Relaxed structures: Au3InSb2

Films of Au3InSb2 with (100) faces were cut to different thicknesses. Each has the bulk's composition, and bare surfaces. Indices refer to the conventional cell of the ordered crystal (I4/mmm). The in-plane lattice was held at the bulk's, and all atoms relaxed.

The (100) surface of Au3InSb2 (I4/mmm), 4.0 Å film, relaxed in r2SCAN:
12
Lattice="17.5032 0 0 0 3.9825 0 0 0 14.9783" pbc="T T F"
Sb 6.145 1.991 5.531
Sb 11.358 1.991 5.531
Au 8.752 1.991 6.056
Au 5.103 0 6.938
Au 12.4 0 6.938
In 0 1.991 7.001
In 8.752 0 7.978
Au 3.649 1.991 8.04
Au 13.855 1.991 8.04
Au 0 0 8.922
Sb 2.606 0 9.447
Sb 14.897 0 9.447

The (100) surface of Au3InSb2 (I4/mmm), 4.0 Å film, relaxed in PBEsol:
12
Lattice="17.2643 0 0 0 3.9563 0 0 0 14.9783" pbc="T T F"
Sb 6.03 1.978 5.511
Sb 11.234 1.978 5.511
Au 8.632 1.978 5.98
Au 5.043 0 6.95
Au 12.221 0 6.95
In 0 1.978 7.084
In 8.632 0 7.894
Au 3.589 1.978 8.028
Au 13.675 1.978 8.028
Au 0 0 8.998
Sb 2.602 0 9.467
Sb 14.662 0 9.467

The (100) surface of Au3InSb2 (I4/mmm), 5.9 Å film, relaxed in r2SCAN:
18
Lattice="17.5032 0 0 0 3.9825 0 0 0 16.9565" pbc="T T F"
In 0 1.991 6.38
Au 8.752 1.991 6.53
Au 3.036 1.991 6.607
Sb 5.973 1.991 6.615
Sb 11.53 1.991 6.615
Au 14.467 1.991 6.607
Au 0 0 8.478
Sb 2.661 0 8.478
Au 5.896 0 8.478
In 8.752 0 8.478
Au 11.607 0 8.478
Sb 14.843 0 8.478
Au 3.036 1.991 10.35
Sb 5.973 1.991 10.342
Sb 11.53 1.991 10.342
Au 14.467 1.991 10.35
Au 8.752 1.991 10.427
In 0 1.991 10.576

The (100) surface of Au3InSb2 (I4/mmm), 5.9 Å film, relaxed in PBEsol:
18
Lattice="17.2643 0 0 0 3.9563 0 0 0 16.9565" pbc="T T F"
In 0 1.978 6.428
Au 8.632 1.978 6.546
Au 2.937 1.978 6.572
Sb 5.815 1.978 6.599
Sb 11.449 1.978 6.599
Au 14.327 1.978 6.572
Au 0 0 8.478
Sb 2.715 0 8.478
Au 5.723 0 8.478
In 8.632 0 8.478
Au 11.541 0 8.478
Sb 14.549 0 8.478
Au 2.937 1.978 10.384
Sb 5.815 1.978 10.358
Au 8.632 1.978 10.41
Sb 11.449 1.978 10.358
Au 14.327 1.978 10.384
In 0 1.978 10.529
